Relaxed structures: PdS2

The amount of Au in PdS2 was varied, by putting it in place of one Pd atom in cells of 24 and 12 atoms. In each cell the atoms and the lattice relaxed.

Au substituting for Pd in PdS2 (Pbca), 12.5% Au, relaxed in PBE+D3(BJ) (VASP):
24
Lattice="-5.5734 5.6307 0.0028 -5.5741 -5.6314 -0.0047 5.575 0.0123 6.9892" pbc="T T T"
Pd -2.787 -2.816 -0.002
Pd -5.574 0 -0.001
Pd 0 0 0
Pd -2.787 2.815 0.001
S -6.158 -2.198 0.59
S -7.769 0.617 0.56
S -2.199 0.616 0.607
S -6.16 3.425 0.597
S 0.51 0.634 2.834
S -3.365 -2.194 2.897
S -4.994 0.609 2.92
S -3.375 3.36 2.856
Pd 0 -2.81 3.492
Pd -2.786 0.006 3.494
Au 2.788 0.006 3.495
Pd 0.001 2.821 3.496
S -2.198 -3.349 4.132
S -0.578 -0.597 4.067
S -2.207 2.205 4.09
S -6.083 -0.622 4.153
S 0.588 -3.413 6.39
S -3.373 -0.604 6.38
S 2.196 -0.606 6.428
S 0.585 2.21 6.398

Au substituting for Pd in PdS2 (Pbca), 25% Au, relaxed in PBE+D3(BJ) (VASP):
12
Lattice="5.6093 0.0003 -0.0058 0.0002 5.664 -0.0064 -0.0084 0.0069 6.9879" pbc="T T T"
Pd 0 0 0
Pd 2.805 2.832 -0.006
S 3.406 0.627 0.558
S 5.018 3.453 0.572
S 0.503 0.626 2.861
S 2.207 3.379 2.855
Au 2.8 0.004 3.491
Pd -0.004 2.835 3.491
S 3.394 2.292 4.12
S 5.098 5.045 4.115
S 0.583 2.218 6.404
S 2.195 5.044 6.417
